Relaxed structures: SrTiO3

Biaxial strain was applied to SrTiO3 in the (001) plane. Positive strain is tensile. The atoms and the rest of the lattice relaxed, so that the only stress is the imposed one.

SrTiO3 (Pm-3m), -1.6% biaxial strain in the (001) plane, relaxed in PBE (VASP):
{"group": "P4/mmm", "cell": {"a": 3.878, "c": 3.983}, "sites": [["O", "1c", 0.5, 0.5, 0], ["O", "2e", 0, 0.5, 0.5], ["Sr", "1a", 0, 0, 0], ["Ti", "1d", 0.5, 0.5, 0.5]]}

SrTiO3 (Pm-3m), -0.8% biaxial strain in the (001) plane, relaxed in PBE (VASP):
{"group": "P4/mmm", "cell": {"a": 3.91, "c": 3.961}, "sites": [["O", "1c", 0.5, 0.5, 0], ["O", "2e", 0, 0.5, 0.5], ["Sr", "1a", 0, 0, 0], ["Ti", "1d", 0.5, 0.5, 0.5]]}

SrTiO3 (Pm-3m), +1.6% biaxial strain in the (001) plane, other dimensions held, relaxed in PBE (VASP):
{"group": "P4/mmm", "cell": {"a": 4.004, "c": 3.941}, "sites": [["O", "1c", 0.5, 0.5, 0], ["O", "2e", 0, 0.5, 0.5], ["Sr", "1a", 0, 0, 0], ["Ti", "1d", 0.5, 0.5, 0.5]]}
